Relaxed structures: TiSnS4

In TiSnS4, every Ti atom was replaced by Zr, Hf, W or Pt. Each began in the structure of TiSnS4, and the atoms and the lattice relaxed within its symmetry.

TiSnS4 (P-4m2), relaxed in r2SCAN (VASP):
{"group": "P-4m2", "cell": {"a": 7.158, "c": 10.22}, "sites": [["S", "4j", 0, 0.2506, 0.374], ["S", "4j", 0, 0.2651, 0.884], ["S", "4k", 0.2519, 0.5, 0.6414], ["S", "4k", 0.2656, 0.5, 0.1208], ["Sn", "4j", 0, 0.253, 0.6286], ["Ti", "4k", 0.2442, 0.5, 0.8907]]}

TiSnS4 (P-4m2), relaxed in PBEsol (VASP):
{"group": "P-4m2", "cell": {"a": 7.066, "c": 10.103}, "sites": [["S", "4j", 0, 0.2557, 0.3721], ["S", "4j", 0, 0.2624, 0.8875], ["S", "4k", 0.2574, 0.5, 0.6431], ["S", "4k", 0.2639, 0.5, 0.1237], ["Sn", "4j", 0, 0.2534, 0.6293], ["Ti", "4k", 0.2436, 0.5, 0.8931]]}

ZrSnS4 (P-4m2), relaxed in r2SCAN (VASP):
{"group": "P-4m2", "cell": {"a": 7.373, "c": 10.505}, "sites": [["S", "4j", 0, 0.2429, 0.3774], ["S", "4j", 0, 0.2564, 0.8721], ["S", "4k", 0.2426, 0.5, 0.6279], ["S", "4k", 0.2579, 0.5, 0.1212], ["Sn", "4j", 0, 0.2511, 0.6239], ["Zr", "4k", 0.2478, 0.5, 0.8784]]}

ZrSnS4 (P-4m2), relaxed in PBEsol (VASP):
{"group": "P-4m2", "cell": {"a": 7.285, "c": 10.389}, "sites": [["S", "4j", 0, 0.2468, 0.3755], ["S", "4j", 0, 0.2537, 0.8755], ["S", "4k", 0.2474, 0.5, 0.628], ["S", "4k", 0.2556, 0.5, 0.1232], ["Sn", "4j", 0, 0.2515, 0.6246], ["Zr", "4k", 0.2473, 0.5, 0.8799]]}

HfSnS4 (P-4m2), relaxed in r2SCAN (VASP):
{"group": "P-4m2", "cell": {"a": 7.326, "c": 10.435}, "sites": [["Hf", "4k", 0.248, 0.5, 0.8792], ["S", "4j", 0, 0.245, 0.377], ["S", "4j", 0, 0.258, 0.8747], ["S", "4k", 0.245, 0.5, 0.6306], ["S", "4k", 0.2593, 0.5, 0.1212], ["Sn", "4j", 0, 0.2508, 0.6255]]}

HfSnS4 (P-4m2), relaxed in PBEsol (VASP):
{"group": "P-4m2", "cell": {"a": 7.247, "c": 10.338}, "sites": [["Hf", "4k", 0.2477, 0.5, 0.8803], ["S", "4j", 0, 0.2487, 0.3754], ["S", "4j", 0, 0.2551, 0.8776], ["S", "4k", 0.2493, 0.5, 0.6306], ["S", "4k", 0.2567, 0.5, 0.1231], ["Sn", "4j", 0, 0.251, 0.626]]}

SnWS4 (P-4m2), relaxed in PBEsol (VASP):
{"group": "P-4m2", "cell": {"a": 6.97, "c": 9.925}, "sites": [["S", "4j", 0, 0.2636, 0.3752], ["S", "4j", 0, 0.2746, 0.8943], ["S", "4k", 0.2387, 0.5, 0.137], ["S", "4k", 0.2625, 0.5, 0.6524], ["Sn", "4j", 0, 0.2492, 0.637], ["W", "4k", 0.2839, 0.5, 0.9028]]}

SnWS4 (P-4m2), held on the lattice of TiSnS4, relaxed in r2SCAN (VASP):
{"group": "P-4m2", "cell": {"a": 7.164, "c": 10.213}, "sites": [["S", "4j", 0, 0.2536, 0.3787], ["S", "4j", 0, 0.2802, 0.892], ["S", "4k", 0.2476, 0.5, 0.1332], ["S", "4k", 0.2529, 0.5, 0.6568], ["Sn", "4j", 0, 0.2487, 0.6388], ["W", "4k", 0.2846, 0.5, 0.9042]]}

SnWS4 (P-4m2), held on the lattice of TiSnS4, relaxed in PBEsol (VASP):
{"group": "P-4m2", "cell": {"a": 7.075, "c": 10.092}, "sites": [["S", "4j", 0, 0.2593, 0.3775], ["S", "4j", 0, 0.2794, 0.8937], ["S", "4k", 0.2434, 0.5, 0.1349], ["S", "4k", 0.258, 0.5, 0.657], ["Sn", "4j", 0, 0.2486, 0.6382], ["W", "4k", 0.2844, 0.5, 0.9036]]}
